Relaxed structures: Mn2FeMoO6

In Mn2FeMoO6, one O atom in 24 (site 1 of 2) was replaced by N, P or Cl. All runs used one cell of 40 atoms, in which the atoms and the lattice relaxed.

Mn2FeMoO6 (R3), spin-polarized, relaxed in PBEsol (doubtful):
{"group": "R3", "cell": {"a": 4.936, "c": 14.2}, "sites": [["Fe", "3a", 0, 0, 0.284], ["Mn", "3a", 0, 0, 0.4764], ["Mn", "3a", 0, 0, 0.9837], ["Mo", "3a", 0, 0, 0.7924], ["O", "9b", 0.0191, 0.3422, 0.5502], ["O", "9b", 0.0214, 0.6673, 0.0538]]}

N substituting for O (site 1 of 2) in Mn2FeMoO6 (R3), 1 in 24, spin-polarized, relaxed in PBEsol:
40
Lattice="-0.0023 -5.683 -4.7364 -4.9142 2.8232 -4.7153 4.8941 2.8145 -4.6984" pbc="T T T"
O -0.943 -1.557 -11.168
O 1.684 -0.02 -11.033
O -0.946 1.412 -11.016
Fe -0.04 -0.173 -10.117
O -1.564 -2.9 -8.789
N 0.725 -1.499 -8.802
O 3.121 -2.938 -8.673
O -1.556 -0.087 -8.674
O -1.731 2.955 -8.676
O -4.138 -1.372 -8.587
O 3.352 -0.036 -8.557
O 0.71 1.275 -8.637
O 0.966 4.228 -8.642
Mo 2.24 -1.429 -7.7
Mo -0.028 2.817 -7.692
Mo -2.402 -1.553 -7.638
Mn 0.033 -0.188 -7.484
O -0.716 1.393 -6.457
O -0.786 -4.299 -6.363
O 1.649 -2.829 -6.359
O 1.569 2.954 -6.425
O -0.869 -1.453 -6.334
O -3.232 -0.169 -6.317
O 1.598 -0.115 -6.348
O 4.19 1.489 -6.328
O -3.338 2.862 -6.312
Fe 2.381 1.465 -5.463
Fe -2.353 1.404 -5.443
Fe 0.013 -2.851 -5.282
Mn -0.011 2.874 -5.166
Mn -2.445 -1.414 -4.865
Mn 2.469 -1.44 -4.914
O 0.813 1.51 -4.083
O 0.795 -1.498 -3.873
O -1.629 0.139 -3.933
Mo 0.091 0.102 -2.927
Mn 2.281 1.414 -2.743
Mn -2.36 1.54 -2.723
Mn 0.014 -2.857 -2.573
Mn -0.023 0.001 -0.156

Cl substituting for O (site 1 of 2) in Mn2FeMoO6 (R3), 1 in 24, spin-polarized, relaxed in PBEsol (doubtful):
40
Lattice="-0.0879 -5.8 -4.7768 -5.1943 2.9039 -4.8785 4.9123 2.8434 -4.6087" pbc="T T T"
O -0.981 -1.613 -11.085
O 1.522 0.01 -11.098
O -1.004 1.489 -11.07
Fe -0.273 -0.008 -10.181
O -4.442 -1.346 -8.853
O -1.946 -2.967 -8.784
O -1.781 -0.128 -8.819
O 0.58 4.335 -8.796
Cl 0.673 -1.589 -8.655
O 3.333 -0.047 -8.705
O 0.6 1.363 -8.729
O -1.975 2.999 -8.732
O 3.21 -3.043 -8.591
Mo -2.785 -1.418 -7.843
Mo -0.248 2.898 -7.732
Mo 2.759 -1.43 -7.47
Mn -0.112 0.158 -7.189
O -3.614 -0.027 -6.665
O -3.773 2.938 -6.562
O -0.905 -4.466 -6.388
O -1.205 -1.377 -6.417
O 4.019 1.417 -6.389
O -1.18 1.579 -6.422
O 1.351 2.849 -6.38
O 1.777 -2.868 -6.316
O 1.738 -0.19 -6.343
Fe -0.092 -2.832 -5.569
Fe -2.913 1.375 -5.558
Fe 2.358 1.412 -5.346
Mn -0.274 2.694 -5.169
Mn -2.663 -1.445 -5.109
Mn 2.417 -1.486 -4.745
O 0.64 1.325 -4.22
O -1.927 0.052 -4.079
O 0.588 -1.539 -4.006
Mo -0.206 0.02 -3.026
Mn -0.129 -2.915 -2.797
Mn -2.535 1.4 -2.731
Mn 2.533 1.404 -2.527
Mn -0.019 0.037 -0.293

Cl substituting for O (site 1 of 2) in Mn2FeMoO6 (R3), 1 in 24, spin-polarized, relaxed in r2SCAN (doubtful):
40
Lattice="-0.0168 -5.9573 -4.7533 -5.2972 2.9911 -4.7857 5.0846 2.8892 -4.6244" pbc="T T T"
O -0.847 -1.673 -10.993
O 1.632 0.145 -10.953
O -0.95 1.532 -11.027
Fe -0.2 0.05 -10.143
Mn -2.759 1.504 -9.369
O -2.013 -3.116 -8.71
O -4.501 -1.307 -8.687
O -1.712 -0.159 -8.736
O 0.704 1.345 -8.704
O 0.87 4.392 -8.654
O 3.302 -3.214 -8.563
Cl 0.742 -1.62 -8.63
O 3.577 -0.16 -8.622
O -1.949 3.179 -8.612
Mo -2.76 -1.446 -7.785
Mo -0.115 2.935 -7.688
Mo 2.787 -1.588 -7.431
Mn -0.009 0.081 -6.934
O -3.639 0.063 -6.633
O -0.885 -4.539 -6.509
O -3.794 3.028 -6.49
O 4.262 1.432 -6.362
O -1.142 1.642 -6.396
O 1.605 2.899 -6.43
O 1.78 -3.017 -6.307
O -1.214 -1.539 -6.334
O 1.903 -0.21 -6.249
Fe -0.075 -3.017 -5.6
Fe -2.916 1.47 -5.569
Fe 2.499 1.456 -5.411
Mn -0.28 2.752 -5.108
Mn -2.662 -1.521 -4.975
O 0.734 1.375 -4.279
O -1.897 0.022 -4.158
O 0.619 -1.64 -4.021
Mo -0.145 0.003 -3.059
Mn -0.049 -2.918 -2.757
Mn -2.643 1.481 -2.727
Mn 2.586 1.438 -2.528
Mn -0.012 0.023 -0.163
